Crystal record: FePdSe4 (P-1)

FePdSe4 was built from FeNiSe4 (P21/c) by replacing Ni by Pd, then rearranging the Fe and Pd atoms into a pattern of space group P-1.

The geometry is from r2SCAN (our DFT code, 500 eV cutoff) under symmetry constraints. Single-point runs followed with the hybrid HSE06 (our DFT code). Values from PBEsol (our DFT code) follow a separate relaxation.

Computing times, on virtual CPUs of a shared AMD EPYC server
Method | k-points | One run
r2SCAN (our DFT code) | 6×5×5 | 3.1 min on 8 CPUs
r2SCAN (VASP) | 6×5×5 | not given
PBEsol (our DFT code) | 6×5×5 | 3.1 min on 12 CPUs
r2SCAN+rVV10 (our DFT code) | 6×5×5 | 3.1 min on 6 CPUs
HSE06 (our DFT code) | 6×5×5 | 6 min on 16 CPUs
HISS (our DFT code) | 6×5×5 | 6.7 min on 16 CPUs
One run is the wall time to compute the 24-atom cell from scratch, at fixed geometry with those k-points, plus any analysis of its bands, orbitals and charges, which differs between methods.

The properties listed below are for a state with no moment on Fe. HSE06 tends to make a metal's bands too wide and its moments too large, so a GGA is often nearer to measurement. The density of states is a broadened average over interpolated bands, and can be 20% or more from the value at the Fermi level itself.

Triclinic, P-1 (No. 2), with a = 8.440 Å, b = 8.475 Å, c = 8.487 Å, α = 60.4°, β = 60.2°, γ = 60.2°
Fe 1e (1/2, 1/2, 0), 1b (0, 0, 1/2), 1d (1/2, 0, 0), 1f (1/2, 0, 1/2)
Pd 1g (0, 1/2, 1/2), 1c (0, 1/2, 0), 1a (0, 0, 0), 1h (1/2, 1/2, 1/2)
Se 2i (0.799, 0.072, 0.328), 2i (0.680, 0.428, 0.184), 2i (0.212, 0.182, 0.925), 2i (0.320, 0.289, 0.574), 2i (0.300, 0.828, 0.298), 2i (0.208, 0.682, 0.179), 2i (0.067, 0.291, 0.320), 2i (0.430, 0.190, 0.189)

Property | Method and value
Formation energy (eV/atom) | r2SCAN gives −0.233, PBEsol gives −0.348
Volume per atom (Å³) | r2SCAN gives 18.00, PBEsol gives 17.26
Density of states within 0.4 eV of E_F (states/eV per atom) | r2SCAN gives 0.58, HSE06 gives 0.41, PBEsol gives 0.64

It has no band gap in r2SCAN, and the states at the Fermi level are mainly Se p, Fe d and Pd d. It has none in HSE06 or HISS either.

At 0 K, the machine-learned potential PET-OMat-S finds no imaginary vibration at the zone centre. In r2SCAN another ordering, of space group P21/c, lies 4 meV/atom lower.